Relaxed structures: Hf3SiO8

One point defect at a time was put into Hf3SiO8: O vacancy (4-fold site); O vacancy (3-fold site). The perfect cell has 48 atoms. Its lattice was held, and the atoms relaxed.

Hf3SiO8 (P-43m), relaxed in HSE06:
{"group": "P-43m", "cell": {"a": 4.996}, "sites": [["Hf", "3c", 0, 0.5, 0.5], ["O", "4e", 0.193, 0.193, 0.807], ["O", "4e", 0.3041, 0.3041, 0.3041], ["Si", "1a", 0, 0, 0]]}

Hf3SiO8 (P-43m), relaxed in PBEsol:
{"group": "P-43m", "cell": {"a": 4.986}, "sites": [["Hf", "3c", 0, 0.5, 0.5], ["O", "4e", 0.1947, 0.1947, 0.8053], ["O", "4e", 0.3034, 0.3034, 0.3034], ["Si", "1a", 0, 0, 0]]}

A neutral O vacancy (4-fold site) in Hf3SiO8 (P-43m), 48-atom cell, relaxed in HSE06:
{"group": "R3m", "cell": {"a": 14.132, "c": 8.654}, "sites": [["Hf", "9b", 0.083, 0.166, 0.6668], ["Hf", "9b", 0.1698, 0.0849, 0.3352], ["Hf", "18c", 0.0847, 0.4179, 0.6651], ["O", "3a", 0, 0, 0.692], ["O", "9b", 0.0013, 0.5007, 0.6969], ["O", "9b", 0.0642, 0.1284, 0.9362], ["O", "9b", 0.0646, 0.1291, 0.4304], ["O", "9b", 0.1668, 0.3336, 0.5256], ["O", "9b", 0.2019, 0.1009, 0.1029], ["O", "9b", 0.2051, 0.1026, 0.6011], ["O", "18c", 0.0367, 0.2683, 0.767], ["O", "18c", 0.0374, 0.269, 0.2694], ["Si", "3a", 0, 0, 0.021], ["Si", "9b", 0.0007, 0.5004, 0.9994]]}

A neutral O vacancy (4-fold site) in Hf3SiO8 (P-43m), 48-atom cell, relaxed in PBEsol:
{"group": "R3m", "cell": {"a": 14.103, "c": 8.636}, "sites": [["Hf", "9b", 0.083, 0.1659, 0.6668], ["Hf", "9b", 0.1698, 0.0849, 0.3353], ["Hf", "18c", 0.0847, 0.4179, 0.6649], ["O", "3a", 0, 0, 0.6926], ["O", "9b", 0.0013, 0.5007, 0.6978], ["O", "9b", 0.0647, 0.1293, 0.9359], ["O", "9b", 0.0648, 0.1295, 0.43], ["O", "9b", 0.1668, 0.3336, 0.5272], ["O", "9b", 0.2012, 0.1006, 0.1027], ["O", "9b", 0.204, 0.102, 0.6007], ["O", "18c", 0.0363, 0.2684, 0.2688], ["O", "18c", 0.0363, 0.2682, 0.7667], ["Si", "3a", 0, 0, 0.0234], ["Si", "9b", 0.0008, 0.5004, 0.9993]]}

A neutral O vacancy (4-fold site) in Hf3SiO8 (P-43m), 48-atom cell, relaxed in r2SCAN:
{"group": "R3m", "cell": {"a": 14.138, "c": 8.658}, "sites": [["Hf", "9b", 0.083, 0.166, 0.6667], ["Hf", "9b", 0.1697, 0.0849, 0.3351], ["Hf", "18c", 0.0846, 0.4178, 0.665], ["O", "3a", 0, 0, 0.6922], ["O", "9b", 0.0013, 0.5006, 0.6966], ["O", "9b", 0.0642, 0.1284, 0.9366], ["O", "9b", 0.0645, 0.129, 0.4303], ["O", "9b", 0.1668, 0.3335, 0.5256], ["O", "9b", 0.2022, 0.1011, 0.1029], ["O", "9b", 0.205, 0.1025, 0.6012], ["O", "18c", 0.0368, 0.2683, 0.7671], ["O", "18c", 0.0375, 0.2691, 0.2693], ["Si", "3a", 0, 0, 0.0217], ["Si", "9b", 0.0006, 0.5003, 0.9993]]}

A neutral O vacancy (3-fold site) in Hf3SiO8 (P-43m), 48-atom cell, relaxed in HSE06:
{"group": "R3m", "cell": {"a": 14.132, "c": 8.654}, "sites": [["Hf", "9b", 0.081, 0.1619, 0.6698], ["Hf", "9b", 0.1664, 0.0832, 0.3326], ["Hf", "18c", 0.0828, 0.4153, 0.6656], ["O", "3a", 0, 0, 0.1899], ["O", "9b", 0.0634, 0.1269, 0.9278], ["O", "9b", 0.0646, 0.1292, 0.4362], ["O", "9b", 0.1668, 0.3337, 0.0302], ["O", "9b", 0.1675, 0.3349, 0.5267], ["O", "9b", 0.2013, 0.1006, 0.1006], ["O", "9b", 0.2013, 0.1006, 0.6072], ["O", "18c", 0.0366, 0.2682, 0.768], ["O", "18c", 0.0387, 0.2698, 0.2698], ["Si", "3a", 0, 0, 0.9965], ["Si", "9b", 0.1674, 0.3348, 0.3346]]}

A neutral O vacancy (3-fold site) in Hf3SiO8 (P-43m), 48-atom cell, relaxed in PBEsol:
{"group": "R3m", "cell": {"a": 14.103, "c": 8.636}, "sites": [["Hf", "9b", 0.081, 0.1621, 0.6696], ["Hf", "9b", 0.1663, 0.0831, 0.3325], ["Hf", "18c", 0.0829, 0.4154, 0.6656], ["O", "3a", 0, 0, 0.1918], ["O", "9b", 0.0639, 0.1279, 0.9272], ["O", "9b", 0.0648, 0.1295, 0.436], ["O", "9b", 0.1669, 0.3338, 0.0311], ["O", "9b", 0.1673, 0.3346, 0.5284], ["O", "9b", 0.1999, 0.1, 0.6073], ["O", "9b", 0.2005, 0.1003, 0.1002], ["O", "18c", 0.0362, 0.2681, 0.7676], ["O", "18c", 0.0376, 0.2691, 0.2692], ["Si", "3a", 0, 0, 0.9966], ["Si", "9b", 0.1674, 0.3347, 0.3346]]}

A neutral O vacancy (3-fold site) in Hf3SiO8 (P-43m), 48-atom cell, relaxed in r2SCAN:
{"group": "R3m", "cell": {"a": 14.138, "c": 8.658}, "sites": [["Hf", "9b", 0.081, 0.162, 0.6697], ["Hf", "9b", 0.1664, 0.0832, 0.3325], ["Hf", "18c", 0.0828, 0.4153, 0.6656], ["O", "3a", 0, 0, 0.1899], ["O", "9b", 0.0634, 0.1268, 0.9276], ["O", "9b", 0.0645, 0.129, 0.4362], ["O", "9b", 0.1669, 0.3337, 0.03], ["O", "9b", 0.1674, 0.3349, 0.5267], ["O", "9b", 0.2012, 0.1006, 0.6074], ["O", "9b", 0.2013, 0.1007, 0.1006], ["O", "18c", 0.0368, 0.2684, 0.768], ["O", "18c", 0.0387, 0.2697, 0.2698], ["Si", "3a", 0, 0, 0.9965], ["Si", "9b", 0.1674, 0.3348, 0.3346]]}
